Relaxed structures: NiCuSn4

In NiCuSn4, a fraction x of the Cu atoms was replaced by Au. Every composition used one cell of 12 atoms with 2 of these sites, and the atoms and the lattice relaxed.

NiCuSn4 (P4/mmm), relaxed in HISS:
{"group": "P4/mmm", "cell": {"a": 4.432, "c": 6.369}, "sites": [["Cu", "1d", 0.5, 0.5, 0.5], ["Ni", "1a", 0, 0, 0], ["Sn", "4i", 0, 0.5, 0.2421]]}

Ni2CuAuSn8 (I4/mmm), relaxed in PBEsol:
{"group": "I4/mmm", "cell": {"a": 6.329, "c": 12.912}, "sites": [["Au", "2b", 0, 0, 0.5], ["Cu", "2a", 0, 0, 0], ["Ni", "4d", 0, 0.5, 0.25], ["Sn", "16m", 0.2445, 0.2445, 0.1307]]}

Ni2CuAuSn8 (I4/mmm), relaxed in HSE06:
{"group": "I4/mmm", "cell": {"a": 6.344, "c": 13.063}, "sites": [["Au", "2b", 0, 0, 0.5], ["Cu", "2a", 0, 0, 0], ["Ni", "4d", 0, 0.5, 0.25], ["Sn", "16m", 0.245, 0.245, 0.1314]]}

Ni2CuAuSn8 (I4/mmm), relaxed in HISS:
{"group": "I4/mmm", "cell": {"a": 6.304, "c": 13.03}, "sites": [["Au", "2b", 0, 0, 0.5], ["Cu", "2a", 0, 0, 0], ["Ni", "4d", 0, 0.5, 0.25], ["Sn", "16m", 0.2449, 0.2449, 0.1317]]}
